Relaxed structures: SrPbTiSnO6

Biaxial strain was applied to SrPbTiSnO6 in the (001) plane. Positive strain is tensile. Indices refer to the conventional cell of the ordered crystal (Pmm2). On the tetragonal axes of the simpler crystal in which Sr and Pb aren't told apart, (001) is of the type {001}. The atoms and the rest of the lattice relaxed, so that the only stress is the imposed one.

SrPbTiSnO6 (Pmm2), -3% biaxial strain in the (001) plane, relaxed in LDA:
{"group": "Pmm2", "cell": {"a": 5.39, "b": 5.399, "c": 4.226}, "sites": [["O", "1a", 0, 0, 0.0104], ["O", "1d", 0.5, 0.5, 0.037], ["O", "4i", 0.255, 0.2598, 0.5456], ["Pb", "1c", 0.5, 0, 0.9286], ["Sn", "1a", 0, 0, 0.4865], ["Sr", "1b", 0, 0.5, 0.9577], ["Ti", "1d", 0.5, 0.5, 0.455]]}

SrPbTiSnO6 (Pmm2), -1.5% biaxial strain in the (001) plane, relaxed in LDA:
{"group": "Pmm2", "cell": {"a": 5.474, "b": 5.483, "c": 4.101}, "sites": [["O", "1a", 0, 0, 0.0092], ["O", "1d", 0.5, 0.5, 0.0284], ["O", "4i", 0.2544, 0.26, 0.5373], ["Pb", "1c", 0.5, 0, 0.9348], ["Sn", "1a", 0, 0, 0.4985], ["Sr", "1b", 0, 0.5, 0.9743], ["Ti", "1d", 0.5, 0.5, 0.4632]]}

SrPbTiSnO6 (Pmm2), +1.5% biaxial strain in the (001) plane, relaxed in LDA:
{"group": "Pmm2", "cell": {"a": 5.64, "b": 5.65, "c": 3.992}, "sites": [["O", "1a", 0, 0, 0.0097], ["O", "1d", 0.5, 0.5, 0.0272], ["O", "4i", 0.2536, 0.26, 0.5338], ["Pb", "1c", 0.5, 0, 0.9267], ["Sn", "1a", 0, 0, 0.5044], ["Sr", "1b", 0, 0.5, 0.9803], ["Ti", "1d", 0.5, 0.5, 0.4741]]}

SrPbTiSnO6 (Pmm2), +3% biaxial strain in the (001) plane, relaxed in LDA:
{"group": "Pmm2", "cell": {"a": 5.724, "b": 5.733, "c": 3.951}, "sites": [["O", "1a", 0, 0, 0.0103], ["O", "1d", 0.5, 0.5, 0.0273], ["O", "4i", 0.2534, 0.26, 0.534], ["Pb", "1c", 0.5, 0, 0.9184], ["Sn", "1a", 0, 0, 0.5058], ["Sr", "1b", 0, 0.5, 0.9816], ["Ti", "1d", 0.5, 0.5, 0.4782]]}

SrPbTiSnO6 (Pmm2), +3% biaxial strain in the (001) plane, other dimensions held, relaxed in LDA:
{"group": "Pmm2", "cell": {"a": 5.724, "b": 5.733, "c": 4.043}, "sites": [["O", "1a", 0, 0, 0.0112], ["O", "1d", 0.5, 0.5, 0.0358], ["O", "4i", 0.2539, 0.2598, 0.539], ["Pb", "1c", 0.5, 0, 0.9088], ["Sn", "1a", 0, 0, 0.5042], ["Sr", "1b", 0, 0.5, 0.9693], ["Ti", "1d", 0.5, 0.5, 0.4725]]}
